Cs2AgCuO2 (C2/m)

The starting structure is that of CsCuO (Cmcm), with half of the Cu replaced by Ag in one ordered arrangement.

Method
Our DFT code relaxed the cell in PBEsol, with our DFT code's soft PAW datasets, plane waves to 420 eV, Gaussian smearing of 0.1 eV. That geometry also served for the hybrid HSE06 (our DFT code). A copy was also relaxed with the machine-learned potential MACE-MPA-0 and r2SCAN (our DFT code).

Computing times, on virtual CPUs of a shared Intel Xeon (Granite Rapids) server
Method | k-points | One run
PBEsol (our DFT code) | 7×7×7 | 2 min on 1 CPU
r2SCAN (our DFT code) | 7×7×7 | 2.2 min on 1 CPU
HSE06 (our DFT code) | 4×4×4 | 3.2 min on 2 CPUs
MACE-MPA-0 | n/a | under 1 s on 1 CPU
One run is the wall time to compute the 6-atom cell from scratch, at fixed geometry with those k-points, plus any analysis of its bands, orbitals and charges, which differs between methods.

In r2SCAN, the conduction edge lies off the points of symmetry and was only roughly located, which at times puts the electron mass 10% or more off.

Structure
Monoclinic, C2/m (No. 12), with a = 10.761 Å, b = 5.804 Å, c = 5.234 Å, β = 91.5°
O 4i (0.6309, 0, 0.222)
Cu 2b (0, 1/2, 0)
Ag 2d (0, 1/2, 1/2)
Cs 4i (0.1934, 0, 0.240)

Cs has 3 O at 2.98 to 3.11 Å.

Properties
Property | Method and value
Band gap (eV) | PBEsol gives 1.22, HSE06 gives 2.35, r2SCAN gives 1.41
Formation energy (eV/atom) | PBEsol gives −0.874, MACE-MPA-0 gives −0.961, r2SCAN gives −0.961
Volume per atom (Å³) | PBEsol gives 27.23, MACE-MPA-0 gives 28.93, r2SCAN gives 28.00
Bulk modulus (GPa) | PBEsol gives 22, MACE-MPA-0 gives 18
Harmonic-mean electron mass (m_e) | r2SCAN gives 0.983
Harmonic-mean hole mass (m_e) | PBEsol gives 0.76, r2SCAN gives 0.82
Shear modulus (GPa) | PBEsol gives 6, MACE-MPA-0 gives 5

In PBEsol the gap is nearly direct; the valence edge is mainly Cu d and O p. Local-orbital PBE in the program SIESTA disagrees on the harmonic-mean hole mass, giving 1.33 m_e.

Stability
At 0 K, PBEsol finds no imaginary vibration at the zone centre.